Relaxed structures: SiO2

A uniaxial stress strained SiO2 along [0001]. Positive strain is tensile. The atoms and the rest of the lattice relaxed, so that the only stress is the imposed one.

SiO2 (P6322), relaxed in AM05 (VASP):
{"group": "P6_322", "cell": {"a": 5.113, "c": 8.6}, "sites": [["O", "2c", "1/3", "2/3", 0.25], ["O", "6g", 0, 0.4249, 0], ["Si", "4f", "1/3", "2/3", 0.0628]]}

SiO2 (P6322), relaxed in SCAN+rVV10 (VASP):
{"group": "P6_322", "cell": {"a": 5.017, "c": 8.542}, "sites": [["O", "2c", "1/3", "2/3", 0.25], ["O", "6g", 0, 0.411, 0], ["Si", "4f", "1/3", "2/3", 0.0628]]}

SiO2 (P6322), relaxed in B1WC (VASP):
{"group": "P6_322", "cell": {"a": 5.091, "c": 8.551}, "sites": [["O", "2c", "1/3", "2/3", 0.25], ["O", "6g", 0, 0.4274, 0], ["Si", "4f", "1/3", "2/3", 0.0628]]}

SiO2 (P6322), +0.8% uniaxial strain along [0001], relaxed in HSE06 (our DFT code):
{"group": "P6_322", "cell": {"a": 5.062, "c": 8.623}, "sites": [["O", "2c", "1/3", "2/3", 0.25], ["O", "6g", 0, 0.4225, 0], ["Si", "4f", "1/3", "2/3", 0.0636]]}

SiO2 (P6322), +0.8% uniaxial strain along [0001], relaxed in PBEsol (our DFT code):
{"group": "P6_322", "cell": {"a": 5.046, "c": 8.664}, "sites": [["O", "2c", "1/3", "2/3", 0.25], ["O", "6g", 0, 0.4127, 0], ["Si", "4f", "1/3", "2/3", 0.0637]]}

SiO2 (P6322), +0.8% uniaxial strain along [0001], relaxed in r2SCAN (our DFT code):
{"group": "P6_322", "cell": {"a": 5.02, "c": 8.633}, "sites": [["O", "2c", "1/3", "2/3", 0.25], ["O", "6g", 0, 0.4122, 0], ["Si", "4f", "1/3", "2/3", 0.0638]]}

SiO2 (P6322), +0.8% uniaxial strain along [0001], relaxed in SCAN+rVV10 (VASP):
{"group": "P6_322", "cell": {"a": 5.002, "c": 8.61}, "sites": [["O", "2c", "1/3", "2/3", 0.25], ["O", "6g", 0, 0.4099, 0], ["Si", "4f", "1/3", "2/3", 0.0636]]}

SiO2 (P6322), +0.8% uniaxial strain along [0001], relaxed in AM05 (SIESTA):
{"group": "P6_322", "cell": {"a": 4.929, "c": 8.72}, "sites": [["O", "2c", "1/3", "2/3", 0.25], ["O", "6g", 0, 0.3827, 0], ["Si", "4f", "1/3", "2/3", 0.0638]]}

SiO2 (P6322), +1.6% uniaxial strain along [0001], relaxed in HSE06 (our DFT code):
{"group": "P6_322", "cell": {"a": 5.047, "c": 8.692}, "sites": [["O", "2c", "1/3", "2/3", 0.25], ["O", "6g", 0, 0.4213, 0], ["Si", "4f", "1/3", "2/3", 0.0644]]}

SiO2 (P6322), +1.6% uniaxial strain along [0001], relaxed in PBEsol (our DFT code):
{"group": "P6_322", "cell": {"a": 5.03, "c": 8.733}, "sites": [["O", "2c", "1/3", "2/3", 0.25], ["O", "6g", 0, 0.4116, 0], ["Si", "4f", "1/3", "2/3", 0.0645]]}

SiO2 (P6322), +1.6% uniaxial strain along [0001], relaxed in r2SCAN (our DFT code):
{"group": "P6_322", "cell": {"a": 5.004, "c": 8.702}, "sites": [["O", "2c", "1/3", "2/3", 0.25], ["O", "6g", 0, 0.411, 0], ["Si", "4f", "1/3", "2/3", 0.0646]]}

SiO2 (P6322), +1.6% uniaxial strain along [0001], relaxed in SCAN+rVV10 (VASP):
{"group": "P6_322", "cell": {"a": 4.987, "c": 8.679}, "sites": [["O", "2c", "1/3", "2/3", 0.25], ["O", "6g", 0, 0.4087, 0], ["Si", "4f", "1/3", "2/3", 0.0643]]}

SiO2 (P6322), +1.6% uniaxial strain along [0001], relaxed in AM05 (SIESTA):
{"group": "P6_322", "cell": {"a": 4.917, "c": 8.79}, "sites": [["O", "2c", "1/3", "2/3", 0.25], ["O", "6g", 0, 0.3827, 0], ["Si", "4f", "1/3", "2/3", 0.0646]]}

SiO2 (P6322), +2.4% uniaxial strain along [0001], relaxed in HSE06 (our DFT code):
{"group": "P6_322", "cell": {"a": 5.032, "c": 8.76}, "sites": [["O", "2c", "1/3", "2/3", 0.25], ["O", "6g", 0, 0.4202, 0], ["Si", "4f", "1/3", "2/3", 0.0652]]}

SiO2 (P6322), +2.4% uniaxial strain along [0001], relaxed in PBEsol (our DFT code):
{"group": "P6_322", "cell": {"a": 5.014, "c": 8.801}, "sites": [["O", "2c", "1/3", "2/3", 0.25], ["O", "6g", 0, 0.4105, 0], ["Si", "4f", "1/3", "2/3", 0.0653]]}

SiO2 (P6322), +2.4% uniaxial strain along [0001], relaxed in r2SCAN (our DFT code):
{"group": "P6_322", "cell": {"a": 4.989, "c": 8.77}, "sites": [["O", "2c", "1/3", "2/3", 0.25], ["O", "6g", 0, 0.4098, 0], ["Si", "4f", "1/3", "2/3", 0.0654]]}

SiO2 (P6322), +2.4% uniaxial strain along [0001], relaxed in AM05 (VASP):
{"group": "P6_322", "cell": {"a": 5.066, "c": 8.807}, "sites": [["O", "2c", "1/3", "2/3", 0.25], ["O", "6g", 0, 0.4214, 0], ["Si", "4f", "1/3", "2/3", 0.0652]]}

SiO2 (P6322), +2.4% uniaxial strain along [0001], relaxed in SCAN+rVV10 (VASP):
{"group": "P6_322", "cell": {"a": 4.961, "c": 8.747}, "sites": [["O", "2c", "1/3", "2/3", 0.25], ["O", "6g", 0, 0.4064, 0], ["Si", "4f", "1/3", "2/3", 0.0658]]}

SiO2 (P6322), +2.4% uniaxial strain along [0001], relaxed in B1WC (VASP):
{"group": "P6_322", "cell": {"a": 5.041, "c": 8.756}, "sites": [["O", "2c", "1/3", "2/3", 0.25], ["O", "6g", 0, 0.4228, 0], ["Si", "4f", "1/3", "2/3", 0.0652]]}

SiO2 (P6322), +2.4% uniaxial strain along [0001], other dimensions held, relaxed in HSE06 (our DFT code):
{"group": "P6_322", "cell": {"a": 5.079, "c": 8.76}, "sites": [["O", "2c", "1/3", "2/3", 0.25], ["O", "6g", 0, 0.4307, 0], ["Si", "4f", "1/3", "2/3", 0.065]]}

SiO2 (P6322), +2.4% uniaxial strain along [0001], other dimensions held, relaxed in PBEsol (our DFT code):
{"group": "P6_322", "cell": {"a": 5.061, "c": 8.801}, "sites": [["O", "2c", "1/3", "2/3", 0.25], ["O", "6g", 0, 0.4199, 0], ["Si", "4f", "1/3", "2/3", 0.0651]]}

SiO2 (P6322), +2.4% uniaxial strain along [0001], other dimensions held, relaxed in r2SCAN (our DFT code):
{"group": "P6_322", "cell": {"a": 5.036, "c": 8.77}, "sites": [["O", "2c", "1/3", "2/3", 0.25], ["O", "6g", 0, 0.4192, 0], ["Si", "4f", "1/3", "2/3", 0.0652]]}

SiO2 (P6322), +2.4% uniaxial strain along [0001], other dimensions held, relaxed in SCAN+rVV10 (VASP):
{"group": "P6_322", "cell": {"a": 5.016, "c": 8.747}, "sites": [["O", "2c", "1/3", "2/3", 0.25], ["O", "6g", 0, 0.4166, 0], ["Si", "4f", "1/3", "2/3", 0.0655]]}

SiO2 (P6322), +2.4% uniaxial strain along [0001], other dimensions held, relaxed in AM05 (SIESTA):
{"group": "P6_322", "cell": {"a": 4.943, "c": 8.859}, "sites": [["O", "2c", "1/3", "2/3", 0.25], ["O", "6g", 0, 0.3874, 0], ["Si", "4f", "1/3", "2/3", 0.0651]]}
